Crystal record: TiNbMo2 (P2/m)

TiNbMo2 was built from TaNbMo2 (P2/m; itself made from TaMo by substitution) by replacing Ta by Ti.

Method
We optimised the atoms and lattice with plane-wave PBEsol in VASP, keeping the symmetry. For comparison we relaxed it with the machine-learned potential PET-OMAD-S and LDA (GPAW).

Computing times, on virtual CPUs of a shared server
Method | k-points | One run
PBEsol (VASP) | 13×8×7 | not given
LDA (GPAW) | 13×8×7 | 3 min on 2 CPUs
TPSS (VASP) | 13×8×7 | not given
PET-OMAD-S | n/a | under 1 s on 1 CPU
One run is the wall time to compute the 4-atom cell from scratch, at fixed geometry with those k-points, plus any analysis of its bands, orbitals and charges, which differs between methods.

The density of states is a broadened average over interpolated bands, and can be 20% or more from the value at the Fermi level itself. The Fermi velocity is from interpolated bands, which at times puts it 10 to 20% too low.

Structure
{"space_group": "P2/m (No. 10)", "abc_angstrom": [2.797, 4.378, 5.252], "angles": [90, 99.26, 90], "sites": [["Nb", "1f", 0, 0.5, 0.5], ["Mo", "2m", 0.2429, 0, 0.2471], ["Ti", "1e", 0.5, 0.5, 0]]}

Properties
Property | Method and value
Formation energy (eV/atom) | PBEsol gives −0.080, PET-OMAD-S gives −0.082
Volume per atom (Å³) | PBEsol gives 15.87, PET-OMAD-S gives 15.83, LDA gives 15.45
Bulk modulus (GPa) | PET-OMAD-S gives 185
Density of states at E_F (states/eV per atom) | PBEsol gives 1.13, LDA gives 1.11
Highest phonon at Γ (cm⁻¹) | PBEsol gives 277, PET-OMAD-S gives 263
Mean Fermi velocity (10⁵ m/s) | PBEsol gives 3.9, LDA gives 4.0

It has no band gap in PBEsol, and the states at the Fermi level are mainly Mo d and Ti d.

Stability
At 0 K, PBEsol finds no imaginary vibration at the zone centre.